Relaxed structures: IO2F

In IO2F, every I atom was replaced by Nb or Sb. Each began in the structure of IO2F, and the atoms and the lattice relaxed within its symmetry.

IO2F (Cc), relaxed in LDA (SIESTA) (doubtful: it relaxed to a cell whose proportions differ from the given one's by over 8%):
{"group": "Cc", "cell": {"a": 8.057, "b": 5.105, "c": 5.9, "beta": 112.98}, "sites": [["F", "4a", 0.11, 0.4209, 0.7677], ["I", "4a", 0.0176, 0.2253, 0.0315], ["O", "4a", 0.3045, 0.0911, 0.4007], ["O", "4a", 0.4172, 0.4502, 0.7549]]}

NbO2F (Cc), relaxed in LDA (SIESTA):
{"group": "Cc", "cell": {"a": 8.877, "b": 5.298, "c": 5.461, "beta": 124.24}, "sites": [["F", "4a", 0.4222, 0.0495, 0.6989], ["Nb", "4a", 0.4802, 0.2764, 0.4427], ["O", "4a", 0.0249, 0.0591, 0.6891], ["O", "4a", 0.2233, 0.3423, 0.2144]]}

SbO2F (Cc), relaxed in rVV10 (our DFT code):
{"group": "Cc", "cell": {"a": 8.677, "b": 5.208, "c": 5.551, "beta": 124.37}, "sites": [["F", "4a", 0.4035, 0.0617, 0.6967], ["O", "4a", 0.051, 0.0846, 0.6948], ["O", "4a", 0.2175, 0.3935, 0.2086], ["Sb", "4a", 0.4787, 0.2823, 0.4451]]}

SbO2F (Cc), relaxed in r2SCAN+D3(BJ) (our DFT code):
{"group": "Cc", "cell": {"a": 8.552, "b": 5.129, "c": 5.451, "beta": 124.35}, "sites": [["F", "4a", 0.4074, 0.0584, 0.6962], ["O", "4a", 0.0466, 0.0809, 0.6943], ["O", "4a", 0.2183, 0.3843, 0.2086], ["Sb", "4a", 0.4784, 0.2813, 0.446]]}

SbO2F (Cc), relaxed in HSE06+D3(BJ) (our DFT code):
{"group": "Cc", "cell": {"a": 8.528, "b": 5.113, "c": 5.434, "beta": 124.43}, "sites": [["F", "4a", 0.4087, 0.0574, 0.6961], ["O", "4a", 0.0452, 0.08, 0.6941], ["O", "4a", 0.2184, 0.3814, 0.2088], ["Sb", "4a", 0.4784, 0.2817, 0.4461]]}

SbO2F (Cc), relaxed in LDA (SIESTA):
{"group": "Cc", "cell": {"a": 8.41, "b": 5.048, "c": 5.463, "beta": 123.76}, "sites": [["F", "4a", 0.3931, 0.0702, 0.6949], ["O", "4a", 0.0611, 0.0978, 0.6928], ["O", "4a", 0.2165, 0.4126, 0.2124], ["Sb", "4a", 0.4799, 0.2826, 0.445]]}
